Relaxed structures: Mg5Ag4Cu

In Mg5Ag4Cu, one Ag atom in 16 (8-fold site) was replaced by Ni, Zn or In. All runs used one cell of 40 atoms, in which the atoms and the lattice relaxed.

Mg5Ag4Cu (P4/mmm), relaxed in r2SCAN:
{"group": "P4/mmm", "cell": {"a": 3.227, "c": 16.769}, "sites": [["Ag", "2h", 0.5, 0.5, 0.1022], ["Ag", "2h", 0.5, 0.5, 0.3071], ["Cu", "1d", 0.5, 0.5, 0.5], ["Mg", "1a", 0, 0, 0], ["Mg", "2g", 0, 0, 0.2043], ["Mg", "2g", 0, 0, 0.4091]]}

Mg5Ag4Cu (P4/mmm), relaxed in PBEsol:
{"group": "P4/mmm", "cell": {"a": 3.208, "c": 16.675}, "sites": [["Ag", "2h", 0.5, 0.5, 0.1022], ["Ag", "2h", 0.5, 0.5, 0.3069], ["Cu", "1d", 0.5, 0.5, 0.5], ["Mg", "1a", 0, 0, 0], ["Mg", "2g", 0, 0, 0.2042], ["Mg", "2g", 0, 0, 0.4088]]}

Ni substituting for Ag (8-fold site) in Mg5Ag4Cu (P4/mmm), 1 in 16, relaxed in r2SCAN:
{"group": "I4mm", "cell": {"a": 6.482, "c": 32.815}, "sites": [["Ag", "2a", 0, 0, 0.0969], ["Ag", "2a", 0, 0, 0.203], ["Ag", "2a", 0, 0, 0.3011], ["Ag", "2a", 0, 0, 0.3993], ["Ag", "2a", 0, 0, 0.5976], ["Ag", "2a", 0, 0, 0.6993], ["Ag", "2a", 0, 0, 0.9031], ["Ag", "4b", 0, 0.5, 0.097], ["Ag", "4b", 0, 0.5, 0.2003], ["Ag", "4b", 0, 0.5, 0.3011], ["Ag", "4b", 0, 0.5, 0.402], ["Cu", "2a", 0, 0, 0.4999], ["Cu", "2a", 0, 0, 0.9987], ["Cu", "4b", 0, 0.5, 0.4996], ["Mg", "8c", 0.2413, 0.2413, 0.7524], ["Mg", "8c", 0.2413, 0.2413, 0.8497], ["Mg", "8c", 0.2479, 0.2479, 0.4532], ["Mg", "8c", 0.2483, 0.2483, 0.1492], ["Mg", "8c", 0.2499, 0.2499, 0.0456], ["Ni", "2a", 0, 0, 0.8012]]}

Ni substituting for Ag (8-fold site) in Mg5Ag4Cu (P4/mmm), 1 in 16, relaxed in PBEsol:
{"group": "I4mm", "cell": {"a": 6.442, "c": 32.691}, "sites": [["Ag", "2a", 0, 0, 0.0976], ["Ag", "2a", 0, 0, 0.1991], ["Ag", "2a", 0, 0, 0.4033], ["Ag", "2a", 0, 0, 0.5968], ["Ag", "2a", 0, 0, 0.7029], ["Ag", "2a", 0, 0, 0.8011], ["Ag", "2a", 0, 0, 0.8993], ["Ag", "4b", 0, 0.5, 0.0971], ["Ag", "4b", 0, 0.5, 0.2003], ["Ag", "4b", 0, 0.5, 0.3011], ["Ag", "4b", 0, 0.5, 0.402], ["Cu", "2a", 0, 0, 0], ["Cu", "2a", 0, 0, 0.4987], ["Cu", "4b", 0, 0.5, 0.4996], ["Mg", "8c", 0.2416, 0.2416, 0.3498], ["Mg", "8c", 0.2416, 0.2416, 0.2523], ["Mg", "8c", 0.2477, 0.2477, 0.9531], ["Mg", "8c", 0.2481, 0.2481, 0.6491], ["Mg", "8c", 0.2499, 0.2499, 0.5457], ["Ni", "2a", 0, 0, 0.3012]]}

Zn substituting for Ag (8-fold site) in Mg5Ag4Cu (P4/mmm), 1 in 16, relaxed in r2SCAN:
{"group": "I4mm", "cell": {"a": 6.436, "c": 33.629}, "sites": [["Ag", "2a", 0, 0, 0.0965], ["Ag", "2a", 0, 0, 0.1987], ["Ag", "2a", 0, 0, 0.3011], ["Ag", "2a", 0, 0, 0.4037], ["Ag", "2a", 0, 0, 0.5964], ["Ag", "2a", 0, 0, 0.6989], ["Ag", "2a", 0, 0, 0.9036], ["Ag", "4b", 0, 0.5, 0.0965], ["Ag", "4b", 0, 0.5, 0.199], ["Ag", "4b", 0, 0.5, 0.301], ["Ag", "4b", 0, 0.5, 0.4035], ["Cu", "2a", 0, 0, 0.0001], ["Cu", "2a", 0, 0, 0.5], ["Cu", "4b", 0, 0.5, 0.5], ["Mg", "8c", 0.2497, 0.2497, 0.6478], ["Mg", "8c", 0.2498, 0.2498, 0.9548], ["Mg", "8c", 0.2499, 0.2499, 0.5454], ["Mg", "8c", 0.2499, 0.2499, 0.8521], ["Mg", "8c", 0.25, 0.25, 0.75], ["Zn", "2a", 0, 0, 0.801]]}

Zn substituting for Ag (8-fold site) in Mg5Ag4Cu (P4/mmm), 1 in 16, relaxed in PBEsol:
{"group": "I4mm", "cell": {"a": 6.401, "c": 33.444}, "sites": [["Ag", "2a", 0, 0, 0.0965], ["Ag", "2a", 0, 0, 0.1986], ["Ag", "2a", 0, 0, 0.3011], ["Ag", "2a", 0, 0, 0.4038], ["Ag", "2a", 0, 0, 0.5965], ["Ag", "2a", 0, 0, 0.6989], ["Ag", "2a", 0, 0, 0.9036], ["Ag", "4b", 0, 0.5, 0.0965], ["Ag", "4b", 0, 0.5, 0.199], ["Ag", "4b", 0, 0.5, 0.301], ["Ag", "4b", 0, 0.5, 0.4035], ["Cu", "2a", 0, 0, 0.0001], ["Cu", "2a", 0, 0, 0.5], ["Cu", "4b", 0, 0.5, 0], ["Mg", "8c", 0.2497, 0.2497, 0.2499], ["Mg", "8c", 0.2497, 0.2497, 0.6478], ["Mg", "8c", 0.2498, 0.2498, 0.3522], ["Mg", "8c", 0.2498, 0.2498, 0.9546], ["Mg", "8c", 0.2499, 0.2499, 0.5456], ["Zn", "2a", 0, 0, 0.801]]}

In substituting for Ag (8-fold site) in Mg5Ag4Cu (P4/mmm), 1 in 16, relaxed in r2SCAN:
{"group": "I4mm", "cell": {"a": 6.467, "c": 33.741}, "sites": [["Ag", "2a", 0, 0, 0.0953], ["Ag", "2a", 0, 0, 0.1985], ["Ag", "2a", 0, 0, 0.404], ["Ag", "2a", 0, 0, 0.5963], ["Ag", "2a", 0, 0, 0.6952], ["Ag", "2a", 0, 0, 0.801], ["Ag", "2a", 0, 0, 0.9072], ["Ag", "4b", 0, 0.5, 0.096], ["Ag", "4b", 0, 0.5, 0.1973], ["Ag", "4b", 0, 0.5, 0.301], ["Ag", "4b", 0, 0.5, 0.4051], ["Cu", "2a", 0, 0, 0], ["Cu", "2a", 0, 0, 0.5014], ["Cu", "4b", 0, 0.5, 0.0006], ["In", "2a", 0, 0, 0.301], ["Mg", "8c", 0.2429, 0.2429, 0.7475], ["Mg", "8c", 0.243, 0.243, 0.8546], ["Mg", "8c", 0.2479, 0.2479, 0.1466], ["Mg", "8c", 0.248, 0.248, 0.4558], ["Mg", "8c", 0.2498, 0.2498, 0.0455]]}

In substituting for Ag (8-fold site) in Mg5Ag4Cu (P4/mmm), 1 in 16, relaxed in PBEsol:
{"group": "I4mm", "cell": {"a": 6.431, "c": 33.56}, "sites": [["Ag", "2a", 0, 0, 0.0964], ["Ag", "2a", 0, 0, 0.195], ["Ag", "2a", 0, 0, 0.301], ["Ag", "2a", 0, 0, 0.4074], ["Ag", "2a", 0, 0, 0.5954], ["Ag", "2a", 0, 0, 0.6986], ["Ag", "2a", 0, 0, 0.9037], ["Ag", "4b", 0, 0.5, 0.096], ["Ag", "4b", 0, 0.5, 0.1973], ["Ag", "4b", 0, 0.5, 0.301], ["Ag", "4b", 0, 0.5, 0.4051], ["Cu", "2a", 0, 0, 0.0014], ["Cu", "2a", 0, 0, 0.5], ["Cu", "4b", 0, 0.5, 0.0006], ["In", "2a", 0, 0, 0.801], ["Mg", "8c", 0.2427, 0.2427, 0.3547], ["Mg", "8c", 0.2427, 0.2427, 0.2475], ["Mg", "8c", 0.2477, 0.2477, 0.9556], ["Mg", "8c", 0.2478, 0.2478, 0.6466], ["Mg", "8c", 0.2498, 0.2498, 0.5457]]}
